Relaxed structures: Ba2MgH6

In Ba2MgH6, one Mg atom in 8 was replaced by Ag or Sb. All runs used one cell of 72 atoms, in which the atoms and the lattice relaxed.

Ba2MgH6 (Fm-3m), relaxed in r2SCAN:
{"group": "Fm-3m", "cell": {"a": 8.09}, "sites": [["Ba", "8c", 0.25, 0.25, 0.25], ["H", "24e", 0, 0, 0.2375], ["Mg", "4a", 0, 0, 0]]}

Ba2MgH6 (Fm-3m), relaxed in PBEsol:
{"group": "Fm-3m", "cell": {"a": 7.951}, "sites": [["Ba", "8c", 0.25, 0.25, 0.25], ["H", "24e", 0, 0, 0.242], ["Mg", "4a", 0, 0, 0]]}

Ba2MgH6 (Fm-3m), relaxed in r2SCAN+D3(BJ)-ATM:
{"group": "Fm-3m", "cell": {"a": 8.043}, "sites": [["Ba", "8c", 0.25, 0.25, 0.25], ["H", "24e", 0, 0, 0.2382], ["Mg", "4a", 0, 0, 0]]}

Ag substituting for Mg in Ba2MgH6 (Fm-3m), 1 in 8, spin-polarized, relaxed in r2SCAN:
{"group": "Fm-3m", "cell": {"a": 16.188}, "sites": [["Ag", "4a", 0, 0, 0], ["Ba", "32f", 0.1249, 0.1249, 0.3751], ["Ba", "32f", 0.1254, 0.1254, 0.1254], ["H", "24e", 0, 0, 0.117], ["H", "24e", 0, 0, 0.3814], ["H", "48g", 0.1187, 0.25, 0.25], ["H", "96j", 0, 0.1313, 0.25], ["Mg", "4b", 0, 0, 0.5], ["Mg", "24d", 0, 0.25, 0.25]]}

Ag substituting for Mg in Ba2MgH6 (Fm-3m), 1 in 8, spin-polarized, relaxed in PBEsol:
{"group": "Fm-3m", "cell": {"a": 15.915}, "sites": [["Ag", "4a", 0, 0, 0], ["Ba", "32f", 0.1249, 0.1249, 0.3751], ["Ba", "32f", 0.1255, 0.1255, 0.1255], ["H", "24e", 0, 0, 0.118], ["H", "24e", 0, 0, 0.3791], ["H", "48g", 0.121, 0.25, 0.25], ["H", "96j", 0, 0.129, 0.25], ["Mg", "4b", 0, 0, 0.5], ["Mg", "24d", 0, 0.25, 0.25]]}

Ag substituting for Mg in Ba2MgH6 (Fm-3m), 1 in 8, spin-polarized, relaxed in r2SCAN+D3(BJ)-ATM:
{"group": "Fm-3m", "cell": {"a": 16.097}, "sites": [["Ag", "4a", 0, 0, 0], ["Ba", "32f", 0.1249, 0.1249, 0.3751], ["Ba", "32f", 0.1254, 0.1254, 0.1254], ["H", "24e", 0, 0, 0.1175], ["H", "24e", 0, 0, 0.381], ["H", "48g", 0.119, 0.25, 0.25], ["H", "96j", 0, 0.1309, 0.25], ["Mg", "4b", 0, 0, 0.5], ["Mg", "24d", 0, 0.25, 0.25]]}

Sb substituting for Mg in Ba2MgH6 (Fm-3m), 1 in 8, spin-polarized, relaxed in r2SCAN:
72
Lattice="-0.1122 8.1916 8.2719 8.1294 -0.0005 8.1603 8.1231 8.0739 0.0056" pbc="T T T"
H 8.789 8.065 1.809
H 4.054 4.032 1.889
Ba 2.065 2.101 2.103
Ba 5.967 5.921 2.147
H 4.082 1.923 4.064
H 1.864 4.043 4.063
H 6.21 4.034 4.056
H 8.119 5.945 4.064
H 4 6.17 4.084
H 10.265 8.088 4.108
H 5.909 8.137 4.169
H 7.998 10.275 4.171
Ba 5.999 2.102 5.947
H 8.113 3.959 5.982
H 4.014 8.078 6.028
H 12.248 8.072 5.984
Ba 10.165 6.011 6.076
Ba 2.014 6.098 6.068
Ba 6.071 6.104 6.15
Ba 10.089 10.115 6.137
H 8.079 12.211 6.063
H 4.051 4.025 6.22
H 8.062 8.126 6.244
Ba 5.995 10.171 6.199
H 2.015 7.851 7.974
Mg 4.004 4.086 8.147
H 4.079 5.996 8.144
H 12.195 5.962 8.141
H 10.188 12.214 8.148
H 10.239 4.008 8.154
H 5.929 4.053 8.201
H 8.061 6.197 8.166
H 6.146 8.137 8.191
Mg 8.078 8.119 8.162
H 9.997 8.118 8.17
H 8.065 10.05 8.187
H 12.062 10.241 8.214
H 3.971 10.284 8.246
H 5.88 12.213 8.256
Sb 15.988 8.434 8.372
H 7.76 14.667 8.428
H 7.863 2.065 9.314
H 14.683 8.194 9.69
H 8.061 8.13 10.095
H 12.04 12.24 10.094
Ba 10.135 14.228 10.148
Ba 10.08 6.098 10.19
Ba 6.035 6.164 10.228
Ba 6.005 10.156 10.218
Ba 10.037 10.157 10.247
H 7.979 4.225 10.376
H 3.954 8.202 10.385
H 12.071 8.168 10.353
H 7.99 12.229 10.367
Ba 13.905 10.377 10.464
H 10.208 8.093 12.244
Mg 8.062 4.117 12.28
H 8.08 6.025 12.25
Mg 12.127 8.102 12.267
Mg 3.947 8.176 12.312
H 5.875 8.204 12.271
H 7.979 10.284 12.262
Mg 8.049 12.209 12.311
H 9.956 12.185 12.289
H 12.101 14.33 12.299
H 12.029 10.034 12.39
H 14.239 12.257 12.387
H 8.185 7.877 14.18
Ba 10.068 9.957 14.334
Ba 14.206 14.258 14.273
H 12.074 12.201 14.461
Mg 12.065 12.215 16.373

Sb substituting for Mg in Ba2MgH6 (Fm-3m), 1 in 8, spin-polarized, relaxed in PBEsol:
72
Lattice="-0.1092 8.0414 8.1077 7.9802 -0.0128 8.0115 7.9709 7.9359 -0.0035" pbc="T T T"
H 8.522 7.906 1.808
H 3.973 3.968 1.884
Ba 2.015 2.054 2.049
Ba 5.875 5.834 2.092
H 4.007 1.917 3.995
H 1.875 3.974 3.987
H 6.063 3.956 3.986
H 7.976 5.873 3.982
H 3.93 6.024 4.008
H 10.026 7.931 3.983
H 5.843 7.995 4.074
H 7.864 10.053 4.067
Ba 5.896 2.056 5.863
H 7.963 3.901 5.909
H 11.995 7.928 5.902
Ba 9.975 5.911 5.97
Ba 1.988 5.973 5.956
Ba 5.962 5.986 6.024
H 3.938 7.936 5.951
Ba 9.907 9.934 6.009
H 7.933 11.979 5.971
H 3.983 3.95 6.069
H 7.92 7.973 6.085
Ba 5.892 9.988 6.073
H 1.929 7.769 7.848
H 10.016 3.931 7.989
Mg 3.928 4.011 7.997
H 3.964 5.931 7.989
H 11.973 5.883 7.983
H 7.918 6.044 8.013
H 5.996 7.982 8.033
Mg 7.929 7.969 8.008
H 9.852 7.97 8.015
H 7.916 9.901 8.03
H 11.866 10.022 8.044
H 9.962 11.971 7.986
H 5.855 3.995 8.057
H 3.891 10.064 8.078
H 5.809 12 8.09
Sb 15.712 8.24 8.151
H 7.703 14.309 8.194
H 7.717 2.052 9.09
H 14.293 8.061 9.429
H 7.911 7.982 9.942
H 11.803 12.03 9.929
Ba 5.921 6.046 10.041
Ba 9.906 5.977 9.997
Ba 5.892 9.976 10.028
Ba 9.861 9.968 10.047
Ba 9.927 13.965 9.961
H 7.84 4.101 10.137
H 3.891 8.041 10.145
H 11.85 8.01 10.117
H 7.851 12.002 10.133
Ba 13.65 10.197 10.265
Mg 7.924 4.026 12.049
H 7.939 5.941 12.025
H 9.983 7.935 12.015
Mg 11.907 7.947 12.034
H 7.839 10.056 12.043
Mg 3.873 8.017 12.074
H 5.805 8.048 12.054
Mg 7.904 11.984 12.076
H 9.816 11.961 12.059
H 11.876 14.03 12.056
H 11.802 9.878 12.164
H 13.951 12.038 12.156
H 8.072 7.725 13.907
Ba 9.89 9.805 14.046
Ba 13.941 13.984 14.008
H 11.861 11.973 14.139
Mg 11.845 11.985 16.056

Sb substituting for Mg in Ba2MgH6 (Fm-3m), 1 in 8, spin-polarized, relaxed in r2SCAN+D3(BJ)-ATM:
72
Lattice="-0.1112 8.1425 8.2183 8.0806 -0.0029 8.1101 8.0751 8.029 0.0024" pbc="T T T"
H 8.712 8.02 1.801
H 4.027 4.008 1.88
Ba 2.05 2.089 2.086
Ba 5.934 5.89 2.131
H 4.057 1.917 4.04
H 1.86 4.02 4.04
H 6.169 4.009 4.033
H 8.072 5.917 4.036
H 3.977 6.128 4.059
H 10.195 8.04 4.073
H 5.882 8.089 4.138
H 7.956 10.208 4.133
Ba 5.965 2.09 5.919
H 8.066 3.941 5.953
Ba 10.104 5.978 6.038
Ba 2.004 6.058 6.031
H 3.993 8.031 5.995
H 12.168 8.027 5.952
H 8.032 12.135 6.028
Ba 6.037 6.067 6.108
Ba 10.03 10.054 6.094
H 4.026 4.002 6.175
H 8.014 8.078 6.198
Ba 5.961 10.112 6.157
H 2 7.82 7.933
H 5.899 4.03 8.149
H 10.172 3.985 8.098
Mg 3.979 4.061 8.097
H 12.123 5.933 8.089
H 4.048 5.966 8.094
H 8.014 6.154 8.115
H 6.104 8.088 8.139
Mg 8.03 8.072 8.111
H 9.943 8.07 8.118
H 8.017 9.996 8.135
H 10.121 12.137 8.096
H 3.946 10.219 8.189
H 12 10.175 8.156
H 5.852 12.145 8.2
Sb 15.893 8.375 8.302
H 7.738 14.559 8.362
H 7.81 2.063 9.231
H 14.575 8.146 9.616
H 8.013 8.082 10.038
H 11.966 12.17 10.033
Ba 10.022 6.06 10.124
Ba 10.07 14.143 10.085
Ba 5.998 6.126 10.166
Ba 5.968 10.097 10.155
Ba 9.979 10.097 10.182
H 7.937 4.188 10.303
H 11.999 8.115 10.28
H 3.932 8.151 10.313
H 7.946 12.154 10.296
Ba 13.822 10.317 10.397
Mg 8.016 4.089 12.203
H 8.032 5.991 12.172
H 10.142 8.044 12.164
Mg 3.922 8.126 12.234
Mg 12.055 8.053 12.189
H 5.845 8.153 12.196
H 7.936 10.217 12.189
Mg 8.002 12.137 12.234
H 9.904 12.116 12.212
H 12.028 14.24 12.22
H 11.956 9.979 12.312
H 14.152 12.185 12.308
H 8.145 7.826 14.084
Ba 10.008 9.902 14.242
Ba 14.121 14.173 14.186
H 12.006 12.132 14.361
Mg 11.994 12.142 16.267
